Relaxed structures: NaH3PNO3

In NaH3PNO3, one Na atom in 6 was replaced by Ca or Cd. All runs used one cell of 54 atoms, in which the atoms and the lattice relaxed.

Ca substituting for Na in NaH3PNO3 (P63), 1 in 6, relaxed in r2SCAN (doubtful):
{"group": "R3", "cell": {"a": 9.982, "c": 18.589}, "sites": [["Ca", "3a", 0, 0, 0.003], ["H", "9b", 0.0369, 0.5965, 0.5523], ["H", "9b", 0.0448, 0.5948, 0.8855], ["H", "9b", 0.0459, 0.6035, 0.2183], ["H", "9b", 0.1006, 0.3634, 0.7231], ["H", "9b", 0.1096, 0.3851, 0.0547], ["H", "9b", 0.1224, 0.378, 0.3855], ["N", "9b", 0.0025, 0.6636, 0.8651], ["N", "9b", 0.0094, 0.3351, 0.3675], ["Na", "3a", 0, 0, 0.1737], ["Na", "3a", 0, 0, 0.3342], ["Na", "3a", 0, 0, 0.4996], ["Na", "3a", 0, 0, 0.6645], ["Na", "3a", 0, 0, 0.8284], ["O", "9b", 0.0194, 0.199, 0.2506], ["O", "9b", 0.0221, 0.194, 0.9242], ["O", "9b", 0.028, 0.2015, 0.5837], ["O", "9b", 0.1515, 0.6835, 0.417], ["O", "9b", 0.1602, 0.6944, 0.0834], ["O", "9b", 0.1617, 0.6865, 0.7505], ["P", "9b", 0.0002, 0.3352, 0.2708], ["P", "9b", 0.0026, 0.6719, 0.1017]]}

Ca substituting for Na in NaH3PNO3 (P63), 1 in 6, relaxed in PBEsol:
{"group": "R3", "cell": {"a": 9.956, "c": 18.7}, "sites": [["Ca", "3a", 0, 0, 0.0029], ["H", "9b", 0.0382, 0.5947, 0.5522], ["H", "9b", 0.0462, 0.6018, 0.2182], ["H", "9b", 0.0464, 0.5936, 0.8855], ["H", "9b", 0.1045, 0.3661, 0.7226], ["H", "9b", 0.1121, 0.3849, 0.0546], ["H", "9b", 0.1244, 0.3797, 0.3859], ["N", "9b", 0.0025, 0.6725, 0.1979], ["N", "9b", 0.0089, 0.3355, 0.3672], ["Na", "3a", 0, 0, 0.1733], ["Na", "3a", 0, 0, 0.3339], ["Na", "3a", 0, 0, 0.4993], ["Na", "3a", 0, 0, 0.664], ["Na", "3a", 0, 0, 0.8282], ["O", "9b", 0.0275, 0.2035, 0.2505], ["O", "9b", 0.0307, 0.1975, 0.9247], ["O", "9b", 0.0377, 0.2067, 0.5838], ["O", "9b", 0.1552, 0.6912, 0.4168], ["O", "9b", 0.1645, 0.703, 0.0837], ["O", "9b", 0.1663, 0.6945, 0.7501], ["P", "9b", 0.0024, 0.3336, 0.6051], ["P", "9b", 0.0026, 0.6724, 0.1023]]}

Cd substituting for Na in NaH3PNO3 (P63), 1 in 6, spin-polarized, relaxed in r2SCAN (doubtful):
{"group": "R3", "cell": {"a": 10.034, "c": 18.328}, "sites": [["Cd", "3a", 0, 0, 0.9964], ["H", "9b", 0.0397, 0.6019, 0.889], ["H", "9b", 0.0456, 0.5941, 0.223], ["H", "9b", 0.051, 0.6057, 0.555], ["H", "9b", 0.1081, 0.3748, 0.3869], ["H", "9b", 0.1117, 0.3782, 0.7187], ["H", "9b", 0.1125, 0.3751, 0.0524], ["N", "9b", 0.0006, 0.3356, 0.6988], ["N", "9b", 0.0073, 0.6739, 0.5359], ["Na", "3a", 0, 0, 0.1681], ["Na", "3a", 0, 0, 0.3344], ["Na", "3a", 0, 0, 0.4999], ["Na", "3a", 0, 0, 0.6666], ["Na", "3a", 0, 0, 0.8292], ["O", "9b", 0.0188, 0.1939, 0.5844], ["O", "9b", 0.0272, 0.2118, 0.9095], ["O", "9b", 0.0356, 0.2011, 0.2519], ["O", "9b", 0.1569, 0.6994, 0.7561], ["O", "9b", 0.1589, 0.6931, 0.0848], ["O", "9b", 0.1639, 0.7006, 0.4176], ["P", "9b", 0.0009, 0.3412, 0.9344], ["P", "9b", 0.0054, 0.6714, 0.4384]]}

Cd substituting for Na in NaH3PNO3 (P63), 1 in 6, spin-polarized, relaxed in PBEsol:
{"group": "R3", "cell": {"a": 9.997, "c": 18.546}, "sites": [["Cd", "3a", 0, 0, 0.9962], ["H", "9b", 0.0402, 0.5985, 0.8881], ["H", "9b", 0.0461, 0.5927, 0.2222], ["H", "9b", 0.0493, 0.6023, 0.5543], ["H", "9b", 0.111, 0.3753, 0.3868], ["H", "9b", 0.1139, 0.3791, 0.7189], ["H", "9b", 0.1157, 0.3765, 0.0523], ["N", "9b", 0.0001, 0.3356, 0.6984], ["N", "9b", 0.0006, 0.6606, 0.2013], ["Na", "3a", 0, 0, 0.1671], ["Na", "3a", 0, 0, 0.3338], ["Na", "3a", 0, 0, 0.4997], ["Na", "3a", 0, 0, 0.6666], ["Na", "3a", 0, 0, 0.8296], ["O", "9b", 0.0278, 0.199, 0.5849], ["O", "9b", 0.0349, 0.2139, 0.9113], ["O", "9b", 0.0419, 0.205, 0.252], ["O", "9b", 0.1611, 0.7077, 0.7556], ["O", "9b", 0.1625, 0.7008, 0.0847], ["O", "9b", 0.1679, 0.7084, 0.4182], ["P", "9b", 0.0009, 0.34, 0.936], ["P", "9b", 0.0052, 0.6712, 0.439]]}
